Triclinic C10H6Cl2AgI4N2 from first principles

This crystal was built from C10H6Cl2CuI4N2 (P-1) by replacing Cu by Ag.

Structure relaxed by r2SCAN+D3(BJ) in our DFT code. Relaxed separately: rVV10 (our DFT code).

Computing times, on virtual CPUs of a shared AMD EPYC server
Method | k-points | One run
r2SCAN+D3(BJ) (our DFT code) | 5×4×4 | 1.7 min on 2 CPUs
r2SCAN+D3(BJ) (VASP) | 5×4×4 | not given
rVV10 (our DFT code) | 5×4×4 | 84 s on 2 CPUs
r2SCAN+D3(BJ)-ATM (our DFT code) | 5×4×4 | 80 s on 2 CPUs
HSE06+D3(BJ) (our DFT code) | 5×4×4 | 87 s on 8 CPUs
One run is the wall time to compute the 25-atom cell from scratch, at fixed geometry with those k-points, plus any analysis of its bands, orbitals and charges, which differs between methods.

The formation energy's elemental references include diamond-cubic C and the I2 molecule. The density of states is a broadened average over interpolated bands, and can be 20% or more from the value at the Fermi level itself.

Method | Formation energy (eV/atom) | Volume per atom (Å³) | Density of states within 0.4 eV of E_F (states/eV per atom)
r2SCAN+D3(BJ) | −0.031 | 17.93 | 0.11
rVV10 | −0.076 | 17.66 | 0.13

It has no band gap in r2SCAN+D3(BJ), and the states at the Fermi level are mainly Cl p and Ag d. It has none in HSE06+D3(BJ) either.

data_C10H6Cl2AgI4N2
_symmetry_space_group_name_H-M 'P-1'
_symmetry_Int_Tables_number 2
_cell_length_a 6.675
_cell_length_b 8.661
_cell_length_c 8.922
_cell_angle_alpha 66.86
_cell_angle_beta 71.46
_cell_angle_gamma 86.91
loop_
_atom_site_label
_atom_site_fract_x
_atom_site_fract_y
_atom_site_fract_z
H1 0.3379 0.4768 0.3601
H2 0.6968 0.4752 0.1681
H3 0.1308 0.0908 0.2392
C1 0.2054 0.2816 0.3169
C2 0.3667 0.3911 0.2955
C3 0.5691 0.3903 0.188
C4 0.6041 0.2775 0.1083
C5 0.2511 0.1764 0.229
N1 0.4476 0.1751 0.128
Cl1 0.4054 0.2116 0.7574
Ag1 0.5 0 0
I1 0.0908 0.7417 0.0444
I2 0.1052 0.7323 0.5217